Relaxed structures: AgBr

Films of AgBr with (11-20) faces were cut to different thicknesses. Each has the bulk's composition, and bare surfaces. The in-plane lattice was held at the bulk's, and all atoms relaxed.

AgBr (P63mc), relaxed in LDA (CP2K):
{"group": "P6_3mc", "cell": {"a": 4.31, "c": 6.984}, "sites": [["Ag", "2b", "1/3", "2/3", 0.0012], ["Br", "2b", "1/3", "2/3", 0.3787]]}

The (11-20) surface of AgBr (P63mc), 4.4 Å film, relaxed in PBEsol (our DFT code):
8
Lattice="7.0308 0 0 0 7.5472 0 0 0 15.1786" pbc="T T F"
Br 4.503 1.305 6.318
Br 0.988 6.242 6.318
Ag 6.888 0.83 7.234
Ag 3.372 6.717 7.234
Ag 3.372 2.943 7.944
Ag 6.888 4.604 7.944
Br 0.988 2.469 8.861
Br 4.503 5.078 8.861

The (11-20) surface of AgBr (P63mc), 4.4 Å film, relaxed in LDA (CP2K):
8
Lattice="6.9858 0 0 0 7.464 0 0 0 15.1786" pbc="T T F"
Br 4.479 1.283 6.301
Br 0.986 6.181 6.301
Ag 6.839 0.826 7.257
Ag 3.346 6.638 7.257
Ag 3.346 2.906 7.922
Ag 6.839 4.558 7.922
Br 0.986 2.449 8.878
Br 4.479 5.015 8.878

The (11-20) surface of AgBr (P63mc), 8.7 Å film, relaxed in PBEsol (our DFT code):
16
Lattice="7.0308 0 0 0 7.5472 0 0 0 19.5359" pbc="T T F"
Br 4.656 1.419 6.453
Br 1.141 6.128 6.453
Ag 6.856 0.502 7.509
Ag 3.34 7.045 7.509
Ag 3.418 2.279 8.582
Ag 6.934 5.268 8.582
Br 0.821 2.643 8.734
Br 4.336 4.905 8.734
Br 4.336 1.131 10.802
Br 0.821 6.416 10.802
Ag 6.934 1.495 10.954
Ag 3.418 6.052 10.954
Ag 3.34 3.272 12.027
Ag 6.856 4.276 12.027
Br 1.141 2.354 13.082
Br 4.656 5.193 13.082

The (11-20) surface of AgBr (P63mc), 8.7 Å film, relaxed in LDA (CP2K):
16
Lattice="6.9858 0 0 0 7.464 0 0 0 19.5359" pbc="T T F"
Br 4.566 1.372 6.744
Br 1.073 6.092 6.744
Ag 6.665 0.434 7.912
Ag 3.172 7.03 7.912
Br 0.969 2.76 8.474
Br 4.461 4.704 8.474
Ag 3.451 2.21 9.018
Ag 6.944 5.254 9.018
Ag 6.944 1.522 10.518
Ag 3.451 5.942 10.518
Br 4.461 0.972 11.062
Br 0.969 6.492 11.062
Ag 3.172 3.298 11.624
Ag 6.665 4.166 11.624
Br 1.073 2.36 12.792
Br 4.566 5.104 12.792

The (11-20) surface of AgBr (P63mc), 13.1 Å film, relaxed in PBEsol (our DFT code):
24
Lattice="7.0308 0 0 0 7.5472 0 0 0 23.8931" pbc="T T F"
Br 4.628 1.323 6.527
Br 1.113 6.224 6.527
Ag 6.86 0.589 7.692
Ag 3.344 6.958 7.692
Ag 3.47 2.151 8.69
Ag 6.986 5.396 8.69
Br 0.898 2.746 8.78
Br 4.413 4.801 8.78
Ag 6.952 1.11 10.577
Ag 3.436 6.437 10.577
Br 4.333 1.307 11.046
Br 0.818 6.241 11.046
Br 0.818 2.467 12.847
Br 4.333 5.08 12.847
Ag 3.436 2.664 13.317
Ag 6.952 4.883 13.317
Br 4.413 1.027 15.113
Br 0.898 6.52 15.113
Ag 6.986 1.623 15.203
Ag 3.47 5.924 15.203
Ag 3.344 3.185 16.202
Ag 6.86 4.362 16.202
Br 1.113 2.45 17.366
Br 4.628 5.097 17.366

The (11-20) surface of AgBr (P63mc), 13.1 Å film, relaxed in LDA (CP2K):
24
Lattice="6.9858 0 0 0 7.464 0 0 0 23.8931" pbc="T T F"
Br 4.615 1.32 6.59
Br 1.122 6.144 6.59
Ag 6.787 0.546 7.793
Ag 3.294 6.918 7.793
Ag 3.45 2.127 8.754
Br 0.901 2.737 8.803
Br 4.394 4.727 8.803
Ag 6.943 5.337 8.754
Ag 6.901 1.101 10.584
Ag 3.408 6.363 10.584
Br 4.314 1.293 11.092
Br 0.821 6.171 11.092
Br 0.821 2.439 12.801
Br 4.314 5.025 12.801
Ag 3.408 2.631 13.309
Ag 6.901 4.833 13.309
Br 4.394 0.995 15.09
Ag 6.943 1.605 15.14
Ag 3.45 5.859 15.14
Br 0.901 6.469 15.09
Ag 3.294 3.186 16.1
Ag 6.787 4.278 16.1
Br 1.122 2.412 17.303
Br 4.615 5.052 17.303

The (11-20) surface of AgBr (P63mc), 17.4 Å film, relaxed in PBEsol (our DFT code):
32
Lattice="7.0308 0 0 0 7.5472 0 0 0 28.2504" pbc="T T F"
Br 4.686 1.276 6.548
Br 1.171 6.271 6.548
Ag 6.918 0.619 7.758
Ag 3.403 6.928 7.758
Ag 3.499 2.137 8.673
Ag 7.015 5.41 8.673
Br 0.951 2.782 8.822
Br 4.467 4.765 8.822
Ag 7 1.176 10.634
Ag 3.485 6.372 10.634
Br 4.357 1.273 11.037
Br 0.842 6.274 11.037
Br 0.726 2.435 12.963
Br 4.241 5.112 12.963
Ag 3.363 2.634 13.151
Ag 6.878 4.913 13.151
Ag 6.878 1.139 15.1
Ag 3.363 6.408 15.1
Br 4.241 1.339 15.288
Br 0.726 6.209 15.288
Br 0.842 2.501 17.213
Br 4.357 5.047 17.213
Ag 3.485 2.598 17.617
Ag 7 4.949 17.617
Br 4.467 0.992 19.428
Br 0.951 6.556 19.428
Ag 7.015 1.636 19.578
Ag 3.499 5.911 19.578
Ag 3.403 3.154 20.493
Ag 6.918 4.393 20.493
Br 1.171 2.498 21.702
Br 4.686 5.049 21.702

The (11-20) surface of AgBr (P63mc), 17.4 Å film, relaxed in LDA (CP2K):
32
Lattice="6.9858 0 0 0 7.464 0 0 0 28.2504" pbc="T T F"
Br 4.665 1.258 6.622
Br 1.172 6.206 6.622
Ag 6.848 0.597 7.881
Ag 3.355 6.867 7.881
Ag 3.503 2.096 8.765
Ag 0.01 5.368 8.765
Br 0.973 2.781 8.874
Br 4.466 4.683 8.874
Ag 6.945 1.174 10.656
Ag 3.452 6.29 10.656
Br 4.339 1.25 11.114
Br 0.846 6.214 11.114
Br 0.711 2.394 12.963
Br 4.204 5.07 12.963
Ag 3.315 2.619 13.171
Ag 6.808 4.845 13.171
Ag 6.808 1.113 15.08
Ag 3.315 6.351 15.08
Br 4.204 1.338 15.287
Br 0.711 6.126 15.287
Br 0.846 2.482 17.136
Br 4.339 4.982 17.136
Ag 3.452 2.558 17.594
Ag 6.945 4.906 17.594
Br 4.466 0.951 19.377
Br 0.973 6.513 19.377
Ag 0.01 1.636 19.486
Ag 3.503 5.828 19.486
Ag 3.355 3.135 20.369
Ag 6.848 4.329 20.369
Br 1.172 2.474 21.628
Br 4.665 4.99 21.628
